CsCaLaCl6 (P312)

CsCaLaCl6 was modelled from CsCaBiBr6 (P312) by replacing Bi by La, then replacing Br by Cl.

Method
We optimised the atoms and lattice with plane-wave r2SCAN in our DFT code, keeping the symmetry. We then ran the hybrid HSE06 (VASP) on the result. For comparison we relaxed it with PBEsol (our DFT code) and the machine-learned potential PET-MAD-S 1.6.

Computing times, on virtual CPUs of a shared AMD EPYC server
Method | k-points | One run
r2SCAN (our DFT code) | 4×4×4 | 43 s on 1 CPU
PBEsol (our DFT code) | 4×4×4 | 32 s on 1 CPU
r2SCAN+SOC (our DFT code) | 4×4×4 | 47 s on 2 CPUs
DSH (our DFT code) | 2×2×2 | 59 s on 1 CPU
HSE06 (VASP) | 2×2×2 | not given
HSE06+BSE (VASP) | 3×3×3 | not given
PET-MAD-S 1.6 | n/a | under 1 s on 1 CPU
One run is the wall time to compute the 9-atom cell from scratch, at fixed geometry with those k-points, plus any analysis of its bands, orbitals and charges, which differs between methods. One run of DSH (our DFT code) leaves out the run for its permittivity. Semilocal runs correct the energies, forces and stresses of HSE06 (VASP) for a coarse k-mesh, and a single run's time leaves them out. The time of a method with +BSE in its name includes its semilocal bands and screening, but not the run whose gap it borrows.

The HSE06 k-mesh is coarse, which can put its gap about 0.05 eV off.

Structure
Trigonal, P312 (No. 149), with a = 7.318 Å, c = 7.461 Å
Ca 1d (1/3, 2/3, 1/2)
Cl 6l (0.0059, 0.6245, 0.291)
Cs 1a (0, 0, 0)
La 1f (2/3, 1/3, 1/2)

Cs has 6 Cl at 3.52 Å; Ca has 6 Cl at 2.74 Å; La has 6 Cl at 2.80 Å.

Properties
Property | Method and value
Band gap (eV) | r2SCAN gives 5.33, HSE06 gives 6.88, PBEsol gives 4.84
Formation energy (eV/atom) | r2SCAN gives −2.650, PBEsol gives −2.380, PET-MAD-S 1.6 gives −2.657
Volume per atom (Å³) | r2SCAN gives 38.44, PBEsol gives 37.14, PET-MAD-S 1.6 gives 38.09
Mean static permittivity | r2SCAN gives 5.8, PBEsol gives 6.3
Bulk modulus (GPa) | PBEsol gives 12, PET-MAD-S 1.6 gives 12
Harmonic-mean electron mass (m_e) | HSE06 gives 2.986
Mean electronic permittivity | r2SCAN gives 2.37, PBEsol gives 2.54
Shear modulus (GPa) | PBEsol gives 4, PET-MAD-S 1.6 gives 5

In r2SCAN the gap is nearly direct; the valence edge is mainly Cl p; the conduction edge is mainly La f. The hybrid DSH in our DFT code disagrees on the band gap, giving 9.38 eV. Local-orbital LDA in the program CP2K disagrees on the volume per atom, giving 33.68 Å³.

Stability
At 0 K, r2SCAN finds no imaginary vibration at the zone centre.